Tetragonal Ir2Cu from first principles

Ir2Cu was modelled from Co2Cu (I4/mmm; itself made from Co by substitution) by replacing Co by Ir.

Method
PBE: plane-wave DFT (VASP), gave the structure
MACE-MPA-0: machine-learned potential, relaxed for itself
r2SCAN+rVV10: meta-GGA DFT (our DFT code), at the PBE geometry

Computing times, on virtual CPUs of a shared Intel Xeon (Granite Rapids) server
Method | k-points | One run
PBE (VASP) | 16×16×16 | not given
r2SCAN+rVV10 (our DFT code) | 16×16×16 | 1.8 min on 1 CPU
MACE-MPA-0 | n/a | under 1 s on 1 CPU
One run is the wall time to compute the 3-atom cell from scratch, at fixed geometry with those k-points, plus any analysis of its bands, orbitals and charges, which differs between methods.

The density of states is a broadened average over interpolated bands, and can be 20% or more from the value at the Fermi level itself. The Fermi velocity is from interpolated bands, which at times puts it 10 to 20% too low.

Structure
Tetragonal, I4/mmm (No. 139), with a = 2.721 Å, c = 11.259 Å
Ir 4e (0, 0, 0.3313)
Cu 2a (0, 0, 0)

Properties
Property | Method and value
Formation energy (eV/atom) | PBE gives 0.113, MACE-MPA-0 gives 0.104
Volume per atom (Å³) | PBE gives 13.89, MACE-MPA-0 gives 13.79
Bulk modulus (GPa) | MACE-MPA-0 gives 245
Density of states at E_F (states/eV per atom) | PBE gives 1.01, r2SCAN+rVV10 gives 0.92
Highest phonon at Γ (cm⁻¹) | PBE gives 218, MACE-MPA-0 gives 207
Mean Fermi velocity (10⁵ m/s) | PBE gives 3.6, r2SCAN+rVV10 gives 3.8

It has no band gap in PBE, and the states at the Fermi level are mainly Ir d.

Stability
At 0 K, PBE finds no imaginary vibration at the zone centre. In PBE it is unstable against its elements.